Relaxed structures from a DFT study of interstitial Si in GaP (F-43m)

They can include metastable forms and reference structures, such as a clean host or a free molecule. Learned potentials proposed many of the starting structures, and made any amorphous part.

A periodic cell (Ga64P64Si), relaxed in r2SCAN:
129
Lattice="-10.904 0 10.904 0 10.904 10.904 -10.904 10.904 0" pbc="T T T"
Ga -2.724 2.727 0.003
Ga -5.442 5.416 0.037
Ga -8.209 8.177 0.036
Ga -10.903 10.903 0.004
Ga -8.171 5.439 2.741
Ga -2.724 5.45 2.725
Ga -10.885 8.183 2.719
Ga -5.452 8.177 2.733
Ga -8.176 10.9 2.73
Ga -5.451 2.694 2.756
P -4.094 4.099 4.082
P -6.815 6.816 4.094
P -9.542 9.553 4.093
P -12.278 12.298 4.059
Ga -2.721 2.759 5.431
Ga -10.924 10.948 5.407
Ga -8.148 2.693 5.46
Ga -10.864 5.424 5.481
Ga -5.451 5.454 5.456
Ga -8.179 8.18 5.455
Ga -2.724 8.175 5.455
Ga -16.275 10.829 5.526
Ga -5.453 10.903 5.455
Ga -8.176 13.626 5.458
Ga -10.901 16.354 5.453
P -6.809 4.084 6.818
P -9.493 6.783 6.828
P -4.087 6.813 6.82
P -6.814 9.54 6.817
P -14.999 12.344 6.813
P -9.544 12.264 6.806
P -12.26 14.993 6.818
Si -12.156 9.482 6.856
P -14.211 8.9 7.491
Ga -8.192 0.004 8.187
Ga -10.9 2.724 8.187
Ga -5.463 2.75 8.189
Ga -13.613 5.429 8.198
Ga -8.157 5.432 8.188
Ga -10.819 8.131 8.22
Ga -5.453 8.177 8.181
Ga -8.182 10.901 8.177
Ga -2.725 10.902 8.182
Ga -13.569 11.143 8.198
Ga -10.885 13.639 8.174
Ga -5.452 13.624 8.181
Ga -8.207 16.323 8.18
Ga -13.626 16.355 8.18
Ga -10.903 19.08 8.181
P -4.087 9.536 9.544
P -17.723 12.271 9.541
P -6.816 12.261 9.54
P -12.264 17.716 9.543
P -9.537 4.085 9.55
P -12.251 6.802 9.551
P -6.804 6.806 9.55
P -15.002 9.487 9.581
P -9.497 9.528 9.573
P -12.2 12.323 9.622
P -14.985 14.994 9.55
P -9.543 14.977 9.557
Ga -10.908 5.45 10.905
Ga -13.611 8.152 10.93
Ga -8.158 8.169 10.925
Ga -16.379 10.925 10.922
Ga -10.867 10.873 10.933
Ga -5.452 10.9 10.904
Ga -19.083 13.628 10.909
Ga -8.172 13.615 10.917
Ga -13.63 13.651 10.934
Ga -16.351 16.351 10.912
Ga -10.905 16.355 10.908
Ga -13.626 19.08 10.906
P -12.263 4.09 12.267
P -14.994 6.808 12.281
P -9.536 6.806 12.271
P -17.719 9.54 12.273
P -12.261 9.534 12.28
P -6.808 9.537 12.274
P -9.518 12.25 12.295
P -20.442 12.263 12.271
P -14.991 12.265 12.273
P -4.091 12.27 12.259
P -17.717 14.988 12.274
P -12.253 14.984 12.278
P -6.811 14.963 12.296
P -14.985 17.71 12.269
P -9.543 17.704 12.286
P -12.261 20.441 12.268
Ga -10.9 2.736 13.62
Ga -10.898 8.169 13.634
Ga -5.459 8.169 13.614
Ga -13.628 10.9 13.634
Ga -2.722 10.919 13.604
Ga -16.355 13.627 13.635
Ga -10.889 13.618 13.643
Ga -13.628 16.331 13.614
Ga -19.082 16.353 13.635
Ga -8.147 10.897 13.663
P -12.196 17.641 14.938
P -14.99 20.439 14.928
P -12.266 6.81 14.997
P -14.991 9.539 14.998
P -9.542 9.536 14.996
P -6.762 12.212 15.049
P -17.717 12.265 14.996
P -12.265 12.261 14.997
P -20.441 14.989 14.998
P -14.989 14.988 14.994
P -9.516 14.965 15.009
P -17.721 17.72 14.994
Ga -13.563 19.054 16.138
Ga -16.371 16.341 16.342
Ga -8.19 8.172 16.355
Ga -10.902 10.9 16.361
Ga -13.627 13.626 16.359
P -12.266 9.538 17.723
P -14.991 12.264 17.721
P -9.543 12.264 17.726
P -17.719 14.988 17.723
P -12.26 14.98 17.724
P -20.446 17.712 17.725
P -17.754 20.431 17.737
P -14.996 17.682 17.758
Ga -16.556 19.006 19.152
P -12.266 12.263 20.451
P -14.994 14.981 20.452
P -17.802 17.638 20.53
P -20.447 20.441 20.454

A periodic cell (Ga64P64Si, charge -2), relaxed in r2SCAN:
129
Lattice="-10.904 0 10.904 0 10.904 10.904 -10.904 10.904 0" pbc="T T T"
Ga -2.723 2.724 -0.001
Ga -0.002 2.722 2.726
Ga -2.732 5.412 2.734
Ga -8.172 5.453 2.721
Ga -10.897 8.173 2.736
Ga -13.624 10.905 2.748
Ga -8.206 10.887 2.759
P -4.09 4.083 4.094
P -6.809 6.828 4.074
P -9.531 9.546 4.082
P -12.246 12.275 4.089
Ga -8.173 2.731 5.448
Ga -2.717 2.746 5.428
Ga -5.456 5.463 5.433
Ga -8.188 8.172 5.449
Ga -10.88 10.876 5.434
Ga -10.902 5.461 5.452
Ga -13.623 8.177 5.488
Ga -16.33 10.906 5.456
Ga -8.176 13.628 5.456
P -6.822 4.118 6.803
P -9.539 6.811 6.827
P -4.088 6.82 6.806
P -6.82 9.543 6.809
Si -12.228 9.56 6.78
P -9.537 12.277 6.798
P -15.025 12.364 6.784
P -12.254 15.007 6.806
Ga -13.451 11.19 7.998
Ga -16.308 8.176 8.148
Ga -5.462 2.786 8.167
Ga -13.625 5.455 8.176
Ga -8.184 5.461 8.17
Ga -2.713 5.465 8.168
Ga -10.941 8.175 8.178
Ga -5.456 8.182 8.172
Ga -19.062 10.908 8.191
Ga -8.197 10.906 8.174
Ga -10.876 13.653 8.172
Ga -8.173 16.321 8.192
P -14.171 9.208 8.724
P -9.531 4.081 9.534
P -6.82 6.824 9.542
P -9.542 9.527 9.541
P -4.088 9.539 9.543
P -17.746 12.347 9.526
P -6.817 12.261 9.536
P -14.99 15.027 9.542
P -9.539 14.991 9.543
P -12.254 17.726 9.543
P -12.217 6.737 9.571
P -12.232 12.362 9.572
P -15.773 9.144 10.329
Ga -8.196 2.752 10.911
Ga -16.351 5.449 10.901
Ga -10.891 5.404 10.903
Ga -5.458 5.468 10.91
Ga -19.024 8.176 10.889
Ga -13.61 8.166 10.876
Ga -8.189 8.188 10.908
Ga -21.794 10.905 10.911
Ga -10.908 10.904 10.879
Ga -5.453 10.909 10.907
Ga -8.179 13.626 10.906
Ga -13.613 13.691 10.914
Ga -10.879 16.369 10.909
Ga -13.622 19.086 10.91
Ga -16.482 11.116 11.034
P -12.281 9.555 12.242
P -12.257 4.067 12.276
P -14.952 6.755 12.287
P -9.546 6.805 12.261
P -6.813 9.535 12.266
P -17.769 9.567 12.325
P -20.437 12.271 12.276
P -14.972 12.347 12.294
P -9.544 12.261 12.265
P -4.081 12.261 12.272
P -17.723 15.006 12.275
P -12.251 15.025 12.275
P -6.812 14.985 12.265
P -14.993 17.726 12.272
P -9.52 17.735 12.26
P -12.259 20.447 12.274
Ga -8.183 5.466 13.639
Ga -16.338 8.172 13.585
Ga -10.916 8.18 13.609
Ga -5.453 8.188 13.641
Ga -13.639 10.907 13.613
Ga -8.176 10.901 13.63
Ga -10.899 13.635 13.626
Ga -5.453 13.626 13.631
Ga -16.358 13.655 13.649
Ga -13.621 16.366 13.636
P -12.269 6.81 14.981
P -14.995 9.541 14.979
P -9.537 9.528 14.993
P -17.724 12.273 14.989
P -12.265 12.264 14.984
P -6.811 12.262 14.998
P -20.442 14.993 14.992
P -14.982 14.984 14.984
P -9.538 14.995 14.991
P -17.708 17.709 15.001
P -12.275 17.716 14.991
P -14.991 20.43 14.996
Ga -10.892 5.468 16.349
Ga -13.627 8.181 16.342
Ga -16.361 10.904 16.344
Ga -16.35 16.306 16.345
Ga -10.897 10.905 16.351
Ga -13.623 13.628 16.354
Ga -19.056 19.083 16.372
P -12.261 9.539 17.717
P -14.991 12.259 17.713
P -9.53 12.263 17.719
P -17.724 14.972 17.711
P -12.262 14.987 17.716
P -15.015 17.64 17.667
P -20.427 17.713 17.726
P -17.691 20.462 17.735
Ga -13.627 10.904 19.082
Ga -16.353 13.629 19.081
Ga -10.9 13.628 19.076
Ga -21.789 19.086 19.082
P -12.258 12.26 20.445
P -14.987 14.98 20.442
P -17.723 17.671 20.403
P -20.425 20.445 20.452

A periodic cell (Ga64P64Si, charge -1, atomic moments summing to 0.5 μB), relaxed in r2SCAN:
129
Lattice="-10.904 0 10.904 0 10.904 10.904 -10.904 10.904 0" pbc="T T T"
Ga -5.452 2.724 2.728
Ga -2.731 5.445 2.733
Ga -5.453 8.122 2.747
Ga -10.905 8.177 2.725
Ga -13.611 10.913 2.726
Ga -8.186 10.873 2.739
P -4.095 4.082 4.097
P -6.822 6.787 4.115
P -9.545 9.508 4.119
P -12.272 12.291 4.097
Ga -10.906 10.905 5.438
Ga -5.455 5.438 5.466
Ga -8.187 8.165 5.464
Ga -2.732 8.181 5.454
Ga -16.351 10.901 5.45
Ga -13.634 13.612 5.454
Ga -10.915 16.357 5.471
P -6.825 4.087 6.827
P -9.545 6.811 6.818
P -4.093 6.812 6.82
P -12.264 9.545 6.805
P -6.818 9.544 6.809
P -14.99 12.268 6.811
P -9.544 12.267 6.809
P -12.284 14.991 6.824
Ga -5.43 2.742 8.155
Ga -8.176 5.472 8.175
Ga -10.907 8.184 8.171
Ga -5.454 8.188 8.171
Ga -13.628 10.894 8.17
Ga -8.18 10.907 8.173
Ga -10.907 13.631 8.173
Ga -5.453 13.632 8.177
Ga -13.645 16.348 8.19
Ga -8.179 16.352 8.175
Ga -10.9 19.077 8.191
P -17.506 11.967 9.255
P -9.598 4.175 9.509
P -12.269 6.818 9.528
P -6.819 6.837 9.539
P -14.915 9.452 9.514
P -9.546 9.545 9.539
P -4.091 9.54 9.539
P -12.271 12.266 9.534
P -6.816 12.266 9.541
P -9.543 14.988 9.54
P -12.275 17.712 9.541
P -15.017 14.997 9.564
Ga -13.622 2.727 10.91
Ga -10.946 5.49 10.911
Ga -5.436 5.518 10.912
Ga -13.604 8.14 10.915
Ga -19.07 8.181 10.911
Ga -8.188 8.188 10.911
Ga -16.244 10.766 10.91
Ga -10.914 10.904 10.903
Ga -5.45 10.905 10.904
Ga -0.03 10.886 10.885
Ga -13.633 13.624 10.903
Ga -8.181 13.627 10.904
Ga -10.907 16.354 10.903
Ga -5.452 16.354 10.901
Ga -13.629 19.083 10.908
P -18.442 12.164 11.176
Ga -8.463 3.282 11.278
P -14.994 12.257 12.246
P -12.278 4.105 12.278
P -14.987 6.793 12.275
P -9.558 6.839 12.281
P -17.679 9.472 12.301
P -12.277 9.546 12.272
P -6.815 9.543 12.271
Si -20.518 12.205 12.286
P -9.545 12.262 12.267
P -4.087 12.265 12.269
P -12.27 14.989 12.266
P -6.816 14.988 12.266
P -14.977 17.741 12.28
P -9.542 17.714 12.263
P -12.281 20.428 12.259
P -17.679 15.233 12.408
Ga -10.896 2.76 13.641
Ga -10.923 8.19 13.639
Ga -5.441 8.197 13.639
Ga -13.645 10.909 13.632
Ga -8.182 10.903 13.634
Ga -16.419 13.607 13.579
Ga -10.909 13.626 13.631
Ga -13.638 16.344 13.637
Ga -8.18 16.353 13.629
Ga -8.194 5.574 13.739
P -12.275 6.814 15.003
P -15.002 9.531 14.992
P -9.55 9.543 14.998
P -17.731 12.253 14.992
P -12.274 12.263 14.994
P -6.816 12.263 14.996
P -20.451 15.028 15.017
P -15.013 14.965 14.969
P -9.542 14.986 14.994
P -12.269 17.708 14.991
P -17.693 17.773 15.045
P -14.976 20.457 14.995
Ga -16.36 10.912 16.345
Ga -19.086 13.631 16.345
Ga -8.191 8.171 16.359
Ga -10.918 10.903 16.36
Ga -13.638 13.633 16.353
Ga -8.181 13.624 16.362
Ga -16.347 16.337 16.35
Ga -10.907 16.349 16.358
Ga -13.625 19.077 16.354
P -12.271 9.533 17.726
P -15.003 12.267 17.713
P -9.543 12.254 17.718
P -17.722 14.988 17.716
P -12.257 14.975 17.726
P -20.456 17.716 17.727
P -14.982 17.697 17.707
P -17.701 20.385 17.665
Ga -8.192 10.793 18.977
Ga -13.644 10.908 19.068
Ga -10.904 13.599 19.105
Ga -13.626 16.343 19.079
Ga -16.347 19.053 19.069
P -12.293 12.248 20.434
P -14.991 14.987 20.448
P -17.721 17.711 20.44
P -20.443 20.432 20.438

A periodic cell (Ga64P64Si, charge +1, atomic moments summing to 0.4 μB), relaxed in r2SCAN:
129
Lattice="-10.904 0 10.904 0 10.904 10.904 -10.904 10.904 0" pbc="T T T"
Ga -5.471 5.466 0.012
Ga -8.164 8.169 0.01
Ga -5.469 2.732 2.739
Ga -8.177 5.455 2.728
Ga -10.894 8.169 2.74
Ga -5.46 8.19 2.732
Ga -13.624 10.895 2.74
Ga -2.796 5.518 2.806
Ga -10.898 13.622 2.828
P -4.098 4.083 4.107
P -6.814 6.818 4.09
P -9.54 9.543 4.09
P -12.277 12.249 4.122
Ga -8.165 2.731 5.435
Ga -10.892 5.466 5.434
Ga -8.172 8.189 5.445
Ga -5.461 10.901 5.443
Ga -5.452 5.459 5.452
Ga -13.626 8.178 5.453
Ga -2.729 8.18 5.453
Ga -16.352 10.905 5.456
Ga -10.894 10.892 5.465
Ga -13.63 13.63 5.469
Ga -8.165 13.622 5.464
Ga -10.9 16.358 5.468
P -6.797 4.082 6.806
P -9.54 6.828 6.805
P -4.086 6.815 6.818
P -12.268 9.543 6.816
P -6.814 9.544 6.819
P -14.989 12.264 6.819
P -9.539 12.268 6.821
P -12.264 14.993 6.821
Ga -8.097 5.516 8.111
Ga -2.79 10.83 8.115
Ga -13.631 5.456 8.177
Ga -16.355 8.178 8.182
Ga -10.894 8.2 8.167
Ga -5.451 8.18 8.175
Ga -19.068 10.895 8.184
Ga -13.626 10.906 8.183
Ga -8.178 10.906 8.18
Ga -16.339 13.63 8.178
Ga -10.901 13.631 8.183
Ga -5.469 13.624 8.172
Ga -13.628 16.356 8.181
Ga -8.178 16.353 8.183
Ga -10.899 19.07 8.181
P -9.466 4.104 9.518
P -12.292 6.856 9.517
P -14.993 9.544 9.54
P -9.54 9.545 9.545
P -17.686 12.249 9.532
P -12.264 12.269 9.544
P -6.817 12.267 9.545
P -14.987 14.993 9.544
P -9.539 14.993 9.545
P -12.264 17.716 9.544
P -6.8 6.825 9.554
P -4.097 9.527 9.556
Si -11.161 2.989 10.651
Ga -10.915 5.601 10.894
Ga -13.642 8.201 10.914
Ga -8.168 8.197 10.903
Ga -16.343 10.893 10.914
Ga -10.903 10.911 10.906
Ga -5.467 10.897 10.904
Ga -18.981 13.623 10.909
Ga -13.625 13.631 10.907
Ga -8.18 13.631 10.907
Ga -2.879 13.639 10.903
Ga -16.34 16.358 10.908
Ga -10.901 16.355 10.907
Ga -13.627 19.07 10.909
Ga -10.891 21.709 10.917
P -20.474 12.297 12.238
P -12.292 4.104 12.343
P -15.004 6.829 12.268
P -9.515 6.845 12.293
P -17.718 9.543 12.268
P -12.263 9.545 12.269
P -6.811 9.541 12.275
P -4.121 12.242 12.3
P -14.988 12.268 12.269
P -9.538 12.267 12.27
P -17.691 15.005 12.287
P -12.262 14.993 12.269
P -6.817 14.993 12.271
P -14.987 17.717 12.272
P -9.538 17.717 12.27
P -12.275 20.419 12.29
Ga -10.905 8.197 13.64
Ga -19.095 10.911 13.616
Ga -13.628 10.906 13.63
Ga -8.177 10.906 13.632
Ga -16.344 13.623 13.643
Ga -10.901 13.631 13.628
Ga -19.072 16.353 13.64
Ga -13.625 16.352 13.63
Ga -16.351 19.08 13.632
P -12.254 6.825 15.008
P -14.989 9.543 14.994
P -9.533 9.541 14.998
P -17.723 12.269 14.989
P -12.263 12.267 14.991
P -6.812 12.262 14.996
P -20.425 15.005 15.022
P -14.991 14.995 14.995
P -9.538 14.993 14.992
P -17.715 17.721 14.997
P -12.267 17.719 14.992
P -14.993 20.442 14.998
Ga -10.905 10.898 16.342
Ga -13.636 13.624 16.34
Ga -16.354 16.357 16.358
Ga -19.08 19.081 16.361
P -12.252 9.528 17.712
P -9.509 12.242 17.689
P -15.005 12.275 17.708
P -17.718 14.995 17.721
P -12.287 15.02 17.684
P -20.44 17.718 17.725
P -14.993 17.722 17.719
P -17.713 20.442 17.719
Ga -10.905 13.639 18.932
P -12.284 12.194 20.43
P -15.029 15.021 20.425
P -17.72 17.719 20.445
P -20.422 20.419 20.437

A periodic cell (Ga64P64Si, charge +3, atomic moments summing to 0.6 μB), relaxed in r2SCAN:
129
Lattice="-10.904 0 10.904 0 10.904 10.904 -10.904 10.904 0" pbc="T T T"
Ga -8.158 8.176 0.031
Ga -0.008 2.731 2.724
Ga -8.183 5.451 2.736
Ga -2.74 5.478 2.739
Ga -5.449 8.175 2.73
Ga -8.158 10.875 2.729
Ga -5.55 2.811 2.812
Ga -10.831 8.109 2.794
Ga -13.634 10.954 2.877
P -4.089 4.101 4.099
P -6.821 6.818 4.086
P -9.538 9.553 4.097
P -12.238 12.302 4.132
Ga -2.74 8.167 5.426
Ga -5.462 0.01 5.474
Ga -8.184 2.736 5.451
Ga -2.741 2.743 5.476
Ga -10.899 5.453 5.452
Ga -5.472 5.452 5.452
Ga -13.628 8.178 5.471
Ga -8.183 8.168 5.452
Ga -10.898 10.898 5.477
Ga -8.183 13.632 5.451
P -6.822 4.086 6.818
P -9.547 6.817 6.815
P -4.088 6.805 6.802
P -12.27 9.544 6.817
P -6.83 9.557 6.801
P -14.992 12.267 6.819
P -9.545 12.276 6.813
P -12.263 14.998 6.811
Ga -10.83 2.794 8.108
Ga -5.548 8.092 8.094
Ga -8.156 0.038 8.168
Ga -5.447 2.731 8.174
Ga -2.741 5.429 8.162
Ga -13.628 5.476 8.169
Ga -8.184 5.452 8.167
Ga -16.358 8.186 8.181
Ga -10.91 8.181 8.176
Ga -0.009 8.184 8.176
Ga -13.631 10.904 8.184
Ga -8.209 10.897 8.168
Ga -10.911 13.63 8.18
Ga -8.185 16.36 8.178
P -9.541 4.099 9.546
P -12.271 6.821 9.538
P -14.997 9.542 9.539
P -9.556 9.544 9.539
P -4.136 9.504 9.502
P -17.703 12.27 9.54
P -12.271 12.27 9.538
P -6.861 12.303 9.506
P -14.992 14.989 9.542
P -9.545 14.996 9.534
P -12.241 17.676 9.507
P -6.833 6.802 9.552
Ga -8.158 2.736 10.868
Ga -13.636 2.88 10.945
Ga -16.365 5.478 10.911
Ga -10.898 5.482 10.892
Ga -13.631 8.187 10.9
Ga -8.209 8.174 10.893
Si -21.706 10.903 10.9
Ga -16.346 10.905 10.903
Ga -10.919 10.905 10.903
Ga -5.645 10.91 10.899
Ga -2.834 10.906 10.907
Ga -13.631 13.624 10.904
Ga -8.209 13.642 10.913
Ga -16.366 16.335 10.895
Ga -10.899 16.333 10.911
Ga -13.632 18.932 10.857
P -20.452 12.238 12.231
P -12.193 20.477 12.229
P -12.239 4.135 12.295
P -14.992 6.822 12.265
P -9.544 6.817 12.27
P -17.705 9.54 12.269
P -12.273 9.541 12.267
P -6.859 9.515 12.294
P -14.997 12.269 12.267
P -9.556 12.269 12.264
P -4.138 12.302 12.299
P -17.733 14.986 12.271
P -12.27 14.991 12.263
P -6.83 15.008 12.253
P -15.004 17.7 12.28
P -9.538 17.71 12.257
Ga -8.182 5.458 13.628
Ga -10.908 8.185 13.625
Ga -5.456 8.176 13.633
Ga -13.631 10.908 13.621
Ga -8.209 10.917 13.636
Ga -16.356 13.63 13.624
Ga -10.91 13.633 13.628
Ga -13.625 16.339 13.631
P -12.264 6.817 14.991
P -14.993 9.544 14.986
P -9.544 9.54 14.992
P -17.732 12.274 14.982
P -12.271 12.27 14.986
P -6.832 12.258 15.007
P -20.443 14.988 14.983
P -15.001 14.997 14.99
P -9.548 14.993 14.992
P -17.722 17.722 14.992
P -12.284 17.718 14.996
P -15.005 20.433 15.012
Ga -16.364 10.898 16.331
Ga -10.898 10.917 16.328
Ga -13.626 13.64 16.332
Ga -10.906 5.457 16.352
Ga -8.183 8.182 16.353
Ga -16.359 16.36 16.353
P -12.242 9.515 17.672
P -15.007 12.29 17.695
P -9.54 12.264 17.708
P -17.726 15 17.714
P -12.283 14.997 17.716
P -20.446 17.732 17.726
P -15.004 17.724 17.717
P -17.733 20.443 17.726
Ga -13.636 10.865 18.928
Ga -16.364 13.643 19.07
P -15.008 15.016 20.424
P -17.733 17.73 20.44
P -12.201 12.225 20.482
P -20.446 20.48 20.472

A periodic cell (Ga27P27Si), relaxed in r2SCAN:
55
Lattice="-8.178 0 8.178 0 8.178 8.178 -8.178 8.178 0" pbc="T T T"
Ga -0.054 2.765 2.726
Ga -5.477 2.761 2.782
Ga -8.184 5.366 2.82
Ga -10.935 8.167 2.773
P -4.085 4.136 4.088
P -6.831 6.848 4.057
P -9.557 9.555 4.091
Ga -7.876 2.723 5.391
Ga -2.742 2.747 5.438
Ga -0.03 5.449 5.428
Ga -5.359 5.591 5.412
Ga -8.191 8.186 5.442
Ga -5.486 10.894 5.433
Ga -13.614 8.157 5.469
P -6.67 4.271 6.76
P -9.546 6.811 6.805
P -4.062 6.867 6.816
P -12.26 9.545 6.805
P -6.828 9.539 6.815
P -9.553 12.275 6.812
P -1.891 9.08 7.298
Si -8.367 2.302 7.606
Ga -5.387 2.817 8.118
Ga -8.159 5.462 8.144
Ga -2.739 5.467 8.174
Ga -10.906 8.176 8.17
Ga -5.462 8.183 8.181
Ga -8.187 10.909 8.174
Ga -5.465 13.614 8.189
Ga -2.956 10.897 8.338
Ga -8.211 16.086 8.261
P -15.099 9.643 9.395
P -9.571 4.082 9.474
P -12.282 6.82 9.521
P -6.815 6.8 9.534
P -9.541 9.537 9.535
P -12.24 12.281 9.563
P -6.831 12.255 9.561
P -4.207 9.517 9.666
P -9.574 14.879 9.679
Ga -13.698 8.202 10.797
Ga -10.901 5.461 10.891
Ga -5.455 5.455 10.909
Ga -8.164 8.177 10.871
Ga -10.888 10.9 10.917
P -9.532 6.839 12.239
P -12.323 9.547 12.209
P -6.744 9.483 12.218
P -15.019 12.272 12.256
P -12.251 14.936 12.314
P -9.497 12.152 12.364
Ga -10.94 8.171 13.534
Ga -10.879 13.561 13.666
P -12.308 12.233 15
P -15.002 14.948 14.978

A periodic cell (Ga27P27Si), relaxed in r2SCAN:
55
Lattice="-8.178 0 8.178 0 8.178 8.178 -8.178 8.178 0" pbc="T T T"
Ga -8.169 5.471 2.731
Ga -5.464 8.183 2.735
Ga -5.463 2.762 2.774
Ga -10.9 8.189 2.75
P -4.083 4.108 4.105
P -6.815 6.83 4.093
P -9.541 9.561 4.091
Ga -8.126 2.763 5.441
Ga -10.883 5.511 5.443
Ga -5.464 5.466 5.441
Ga -8.173 8.187 5.437
Ga -5.45 0.016 5.457
Ga -2.72 2.744 5.459
Si -4.619 8.993 6.277
P -6.8 4.109 6.822
P -9.538 6.851 6.817
P -4.124 6.857 6.784
P -6.769 9.512 6.782
P -12.265 9.559 6.82
P -9.533 12.282 6.826
Ga -3.113 10.524 7.794
Ga -5.444 2.748 8.185
Ga -8.298 5.359 8.159
Ga -13.637 5.509 8.198
Ga -2.71 5.485 8.192
Ga -16.327 8.191 8.186
Ga -10.896 8.21 8.183
Ga -8.159 10.932 8.206
Ga -5.582 8.071 8.46
P -9.747 3.928 9.338
P -12.264 6.853 9.542
P -14.983 9.56 9.545
P -9.539 9.588 9.543
P -6.971 6.701 9.602
P -4.17 9.503 9.643
P -12.257 12.285 9.552
P -6.797 12.297 9.558
P -9.526 15.026 9.553
Ga -8.302 2.739 10.778
Ga -10.926 5.362 10.789
Ga -5.454 5.466 10.896
Ga -8.189 8.211 10.897
Ga -10.87 10.935 10.924
P -9.484 6.704 12.117
P -15.135 12.333 12.13
P -12.297 9.516 12.31
P -6.812 9.547 12.269
P -9.52 12.299 12.285
P -12.281 15.002 12.261
Ga -10.612 8.083 13.511
Ga -13.74 11.214 13.522
Ga -8.189 5.468 13.631
P -9.434 9.514 14.921
P -12.306 12.387 14.951
P -14.999 15.001 14.982

A periodic cell (Ga27P27Si, charge -1, atomic moments summing to 0.5 μB), relaxed in r2SCAN:
55
Lattice="-8.178 0 8.178 0 8.178 8.178 -8.178 8.178 0" pbc="T T T"
Ga -5.46 5.47 0.012
Ga -5.454 8.171 2.746
Ga -8.179 10.898 2.733
Ga -5.464 2.74 2.767
Ga -2.727 5.47 2.767
P -4.119 4.069 4.093
P -6.819 6.804 4.104
P -9.549 9.541 4.103
Ga -0.027 5.463 5.447
Ga -2.736 2.734 5.465
Ga -5.532 5.376 5.462
Ga -10.9 5.464 5.452
Ga -8.173 8.18 5.461
P -3.257 6.383 5.985
P -6.885 3.985 6.796
P -9.528 6.812 6.825
P -12.266 9.518 6.817
P -6.866 9.627 6.797
P -9.527 12.241 6.845
Si -4.83 6.419 7.539
Ga -10.897 2.789 8.213
Ga -8.146 5.441 8.171
Ga -10.893 8.18 8.191
Ga -0.013 8.171 8.181
Ga -5.492 8.463 8.231
Ga -13.631 10.889 8.179
Ga -8.209 10.916 8.193
Ga -10.898 13.569 8.24
P -6.765 6.821 9.49
P -6.816 12.269 9.549
P -9.552 14.987 9.548
P -9.522 4.119 9.569
P -12.263 6.817 9.559
P -14.996 9.526 9.55
P -9.516 9.514 9.565
P -4.063 9.634 9.601
P -12.243 12.175 9.595
Ga -8.113 8.104 10.847
Ga -5.439 5.448 10.868
Ga -2.732 8.181 10.905
Ga -10.902 10.859 10.927
Ga -8.185 13.624 10.912
P -9.466 6.85 12.196
P -6.835 9.514 12.249
P -15.006 12.297 12.247
P -12.303 9.574 12.282
P -9.55 12.25 12.278
P -12.274 14.987 12.259
Ga -10.746 8.372 13.492
Ga -5.462 8.179 13.622
Ga -8.208 10.85 13.632
Ga -13.658 10.962 13.624
P -9.55 9.578 15.043
P -12.27 12.285 14.999
P -15.005 14.992 14.991

A periodic cell (Ga27P27Si, charge -1, atomic moments summing to 0.5 μB), relaxed in r2SCAN:
55
Lattice="-8.178 0 8.178 0 8.178 8.178 -8.178 8.178 0" pbc="T T T"
Ga -2.74 2.737 0.015
Ga -5.476 5.478 0.028
Si -7.387 9.215 1.87
Ga -5.449 2.747 2.736
Ga -2.759 5.475 2.723
Ga -10.895 8.171 2.724
Ga -5.482 8.11 2.839
P -9.459 9.552 3.984
P -4.075 4.093 4.096
P -6.826 6.713 4.159
Ga -10.792 10.874 5.317
Ga -8.183 8.183 5.415
Ga -5.454 0.051 5.499
Ga -8.181 2.696 5.493
Ga -5.472 5.401 5.482
Ga -10.908 5.465 5.46
Ga -2.744 8.186 5.462
Ga -5.472 10.929 5.473
Ga -8.169 13.672 5.505
P -12.12 9.61 6.666
P -6.852 4.101 6.848
P -4.108 6.796 6.814
P -9.558 6.856 6.806
P -6.836 9.542 6.81
P -9.558 12.265 6.782
Ga -5.214 2.96 8.009
Ga -2.774 5.397 8.166
Ga -8.204 5.513 8.175
Ga -0.168 8.068 8.236
Ga -10.945 8.22 8.173
Ga -5.458 8.19 8.17
Ga -8.197 10.928 8.161
P -13.934 9.109 8.614
P -9.584 4.168 9.524
P -9.552 9.559 9.538
P -9.662 14.859 9.547
P -12.271 6.819 9.578
P -6.833 6.856 9.553
P -4.098 9.539 9.553
P -12.264 12.315 9.603
P -6.835 12.262 9.553
Ga -8.168 2.973 10.91
Ga -5.455 5.527 10.929
Ga -8.212 8.201 10.929
Ga -10.933 10.882 10.92
Ga -8.216 13.601 10.925
P -9.559 6.814 12.287
P -12.307 9.538 12.297
P -6.817 9.552 12.274
P -9.562 12.227 12.304
P -14.975 12.363 12.319
P -12.27 15.033 12.299
P -9.568 9.523 15.027
P -12.279 12.292 15.013
P -15.025 15.024 15.031

A periodic cell (Ga27P27Si, charge +1, atomic moments summing to 0.5 μB), relaxed in r2SCAN:
55
Lattice="-8.178 0 8.178 0 8.178 8.178 -8.178 8.178 0" pbc="T T T"
Ga -5.434 2.729 2.724
Ga -8.131 5.411 2.729
Ga -8.173 10.864 2.695
Ga -2.756 0.022 2.761
P -4.056 4.088 4.066
P -6.778 6.829 4.077
P -9.521 9.528 4.09
Ga -8.126 2.737 5.42
Ga -2.734 2.712 5.426
Ga -5.431 5.411 5.429
Ga -13.59 8.161 5.433
Ga -10.88 5.444 5.454
Ga -8.158 8.169 5.451
Ga -5.398 10.862 5.463
P -6.784 4.082 6.81
P -9.517 6.808 6.808
P -4.053 6.829 6.79
P -12.243 9.527 6.799
P -6.791 9.527 6.815
P -9.474 12.204 6.769
Si -1.726 6.218 7.213
Ga -8.094 0.036 8.111
Ga -5.453 2.688 8.138
Ga -10.871 2.742 8.164
Ga -8.161 5.443 8.166
Ga -13.586 5.456 8.156
Ga -10.877 8.18 8.165
Ga -5.46 8.207 8.229
Ga -8.131 10.892 8.209
Ga -3.568 6.04 9.037
P -9.506 4.074 9.533
P -12.233 6.812 9.525
P -6.789 6.771 9.549
P -14.964 9.523 9.528
P -9.51 9.526 9.538
P -4.059 9.567 9.538
P -6.77 12.272 9.526
P -9.493 15.013 9.541
P -12.363 12.118 9.657
Ga -10.87 5.45 10.874
Ga -13.584 8.174 10.881
Ga -8.135 8.165 10.88
Ga -10.838 10.873 10.928
Ga -13.697 13.546 10.985
P -9.48 6.785 12.228
P -12.223 9.516 12.265
P -6.779 9.526 12.254
P -14.983 12.156 12.278
P -9.514 12.265 12.263
P -12.262 14.948 12.261
Ga -10.793 8.216 13.572
Ga -16.272 13.563 13.556
P -9.49 9.58 14.978
P -12.241 12.251 14.98
P -14.947 14.964 14.952
